Relaxed structures: Y5Rh2Pt

One point defect at a time was put into Y5Rh2Pt: Y vacancy (4-fold site); Y-on-Rh antisite; Pt vacancy. The perfect cell has 32 atoms. Its lattice was held, and the atoms relaxed.

Y5Rh2Pt (Fmmm), relaxed in r2SCAN:
{"group": "Fmmm", "cell": {"a": 10.449, "b": 10.449, "c": 13.934}, "sites": [["Pt", "8f", 0.25, 0.25, 0.25], ["Rh", "8g", 0.1307, 0, 0], ["Rh", "8h", 0, 0.1305, 0.5], ["Y", "8e", 0.25, 0.25, 0], ["Y", "16m", 0, 0.1716, 0.1423], ["Y", "16n", 0.1716, 0, 0.3576]]}

Y5Rh2Pt (Fmmm), relaxed in PBEsol:
{"group": "Fmmm", "cell": {"a": 10.353, "b": 10.353, "c": 13.702}, "sites": [["Pt", "8f", 0.25, 0.25, 0.25], ["Rh", "8g", 0.1315, 0, 0], ["Rh", "8h", 0, 0.1314, 0.5], ["Y", "8e", 0.25, 0.25, 0], ["Y", "16m", 0, 0.1705, 0.1423], ["Y", "16n", 0.1705, 0, 0.3576]]}

A neutral Y vacancy (4-fold site) in Y5Rh2Pt (Fmmm), 32-atom cell, relaxed in r2SCAN:
{"group": "C2/m", "cell": {"a": 10.449, "b": 13.934, "c": 10.449, "beta": 90.0}, "sites": [["Pt", "4g", 0, 0.26, 0], ["Pt", "4h", 0, 0.2456, 0.5], ["Rh", "4i", 0.1176, 0.5, 0.749], ["Rh", "4i", 0.1251, 0, 0.2591], ["Rh", "4i", 0.2374, 0.5, 0.1275], ["Rh", "4i", 0.2469, 0.5, 0.3833], ["Y", "2b", 0, 0.5, 0], ["Y", "2c", 0, 0, 0.5], ["Y", "2d", 0, 0.5, 0.5], ["Y", "8j", 0.0735, 0.3555, 0.2513], ["Y", "8j", 0.0753, 0.1326, 0.7668], ["Y", "8j", 0.2326, 0.1348, 0.0706], ["Y", "8j", 0.2489, 0.1419, 0.421]]}

A neutral Y vacancy (4-fold site) in Y5Rh2Pt (Fmmm), 32-atom cell, relaxed in PBEsol:
{"group": "C2/m", "cell": {"a": 10.353, "b": 13.702, "c": 10.353, "beta": 90.0}, "sites": [["Pt", "4g", 0, 0.2608, 0], ["Pt", "4h", 0, 0.2455, 0.5], ["Rh", "4i", 0.1171, 0.5, 0.7495], ["Rh", "4i", 0.1234, 0, 0.2582], ["Rh", "4i", 0.2393, 0.5, 0.1257], ["Rh", "4i", 0.2481, 0.5, 0.3841], ["Y", "2b", 0, 0.5, 0], ["Y", "2c", 0, 0, 0.5], ["Y", "2d", 0, 0.5, 0.5], ["Y", "8j", 0.0759, 0.3559, 0.2514], ["Y", "8j", 0.0759, 0.1338, 0.7662], ["Y", "8j", 0.2328, 0.1352, 0.0718], ["Y", "8j", 0.2494, 0.1422, 0.4194]]}

A neutral Y-on-Rh antisite in Y5Rh2Pt (Fmmm), 32-atom cell, relaxed in r2SCAN:
{"group": "Cmm2", "cell": {"a": 10.449, "b": 13.934, "c": 10.449}, "sites": [["Pt", "4c", 0.25, 0.25, 0.5027], ["Pt", "4c", 0.25, 0.25, 0.9992], ["Rh", "2a", 0, 0, 0.6189], ["Rh", "2a", 0, 0, 0.8793], ["Rh", "2b", 0, 0.5, 0.3861], ["Rh", "4d", 0.1288, 0.5, 0.7552], ["Rh", "4d", 0.1326, 0, 0.249], ["Y", "2b", 0, 0.5, 0.1347], ["Y", "4d", 0.2386, 0, 0.9929], ["Y", "4d", 0.2493, 0.5, 0.497], ["Y", "4e", 0, 0.1401, 0.4229], ["Y", "4e", 0, 0.1435, 0.084], ["Y", "4e", 0, 0.3436, 0.9068], ["Y", "4e", 0, 0.3573, 0.5779], ["Y", "8f", 0.1722, 0.1419, 0.7447], ["Y", "8f", 0.1823, 0.3492, 0.2569]]}

A neutral Y-on-Rh antisite in Y5Rh2Pt (Fmmm), 32-atom cell, relaxed in PBEsol:
{"group": "Cmm2", "cell": {"a": 10.353, "b": 13.702, "c": 10.353}, "sites": [["Pt", "4c", 0.25, 0.25, 0.0002], ["Pt", "4c", 0.25, 0.25, 0.5023], ["Rh", "2a", 0, 0, 0.6181], ["Rh", "2a", 0, 0, 0.8799], ["Rh", "2b", 0, 0.5, 0.3844], ["Rh", "4d", 0.1305, 0.5, 0.7549], ["Rh", "4d", 0.1321, 0, 0.2494], ["Y", "2b", 0, 0.5, 0.1299], ["Y", "4d", 0.2391, 0, 0.9937], ["Y", "4d", 0.25, 0.5, 0.4982], ["Y", "4e", 0, 0.1409, 0.4223], ["Y", "4e", 0, 0.1443, 0.0842], ["Y", "4e", 0, 0.3438, 0.9049], ["Y", "4e", 0, 0.3581, 0.5791], ["Y", "8f", 0.1708, 0.1424, 0.7452], ["Y", "8f", 0.1818, 0.3501, 0.257]]}

A neutral Pt vacancy in Y5Rh2Pt (Fmmm), 32-atom cell, relaxed in r2SCAN:
{"group": "C222", "cell": {"a": 10.449, "b": 13.934, "c": 10.449}, "sites": [["Pt", "2a", 0, 0, 0], ["Pt", "2c", 0, 0.5, 0.5], ["Pt", "2d", 0, 0, 0.5], ["Rh", "4k", 0.25, 0.25, 0.6172], ["Rh", "4k", 0.25, 0.25, 0.8862], ["Rh", "8l", 0.1154, 0.2542, 0.2476], ["Y", "4g", 0, 0.2572, 0], ["Y", "4h", 0, 0.2467, 0.5], ["Y", "8l", 0.079, 0.1096, 0.752], ["Y", "8l", 0.0859, 0.392, 0.7388], ["Y", "8l", 0.2371, 0.1099, 0.0829], ["Y", "8l", 0.2494, 0.1079, 0.4183]]}

A neutral Pt vacancy in Y5Rh2Pt (Fmmm), 32-atom cell, relaxed in PBEsol:
{"group": "C222", "cell": {"a": 10.353, "b": 13.702, "c": 10.353}, "sites": [["Pt", "2a", 0, 0, 0], ["Pt", "2c", 0, 0.5, 0.5], ["Pt", "2d", 0, 0, 0.5], ["Rh", "4k", 0.25, 0.25, 0.6166], ["Rh", "4k", 0.25, 0.25, 0.8859], ["Rh", "8l", 0.1153, 0.2542, 0.2477], ["Y", "4g", 0, 0.2566, 0], ["Y", "4h", 0, 0.2477, 0.5], ["Y", "8l", 0.0793, 0.1095, 0.7515], ["Y", "8l", 0.0865, 0.3923, 0.7395], ["Y", "8l", 0.2377, 0.1096, 0.0835], ["Y", "8l", 0.2489, 0.1078, 0.418]]}
